Crystal record: DyCo2SnGe (I4mm)

DyCo2SnGe was modelled from GdCo2SnGe (I4mm; itself made from GdCo2Ge2 by substitution) by replacing Gd by Dy.

PBE: plane-wave DFT (VASP), gave the structure
PET-OMat-S: machine-learned potential, relaxed for itself

Computing times, on virtual CPUs of a shared server
Method | k-points | One run
PBE (VASP) | 10×10×10 | 3.5 min on 16 CPUs
PET-OMat-S | n/a | under 1 s on 1 CPU
One run is the wall time to compute the 5-atom cell from scratch, at fixed geometry with those k-points, plus any analysis of its bands, orbitals and charges, which differs between methods.

The density of states is a broadened average over interpolated bands, and can be 20% or more from the value at the Fermi level itself. PBE: The 4f electrons are frozen in the core as in Lu3+, so there are no 4f levels or moments; without U the 4f levels lie too near the Fermi level. The spins were started parallel, and another order may lie lower.

Property | PBE | PET-OMat-S
Formation energy (eV/atom) | −0.425 | −0.422
Spin moment per atom (μB) | 0.96 | n/a
Volume per atom (Å³) | 17.90 | 17.67
Bulk modulus (GPa) | n/a | 108
Density of states at E_F (states/eV per atom) | 1.61 | n/a

It has no band gap in PBE, and the states at the Fermi level are mainly Dy f and Co d.

At 0 K, PET-OMat-S finds no imaginary vibration in a supercell of 40 atoms.

Tetragonal, I4mm (No. 107), with a = 4.077 Å, c = 10.773 Å
Co 4b (0, 1/2, 0.2369)
Ge 2a (0, 0, 0.6329)
Sn 2a (0, 0, 0.3742)
Dy 2a (0, 0, 0.0191)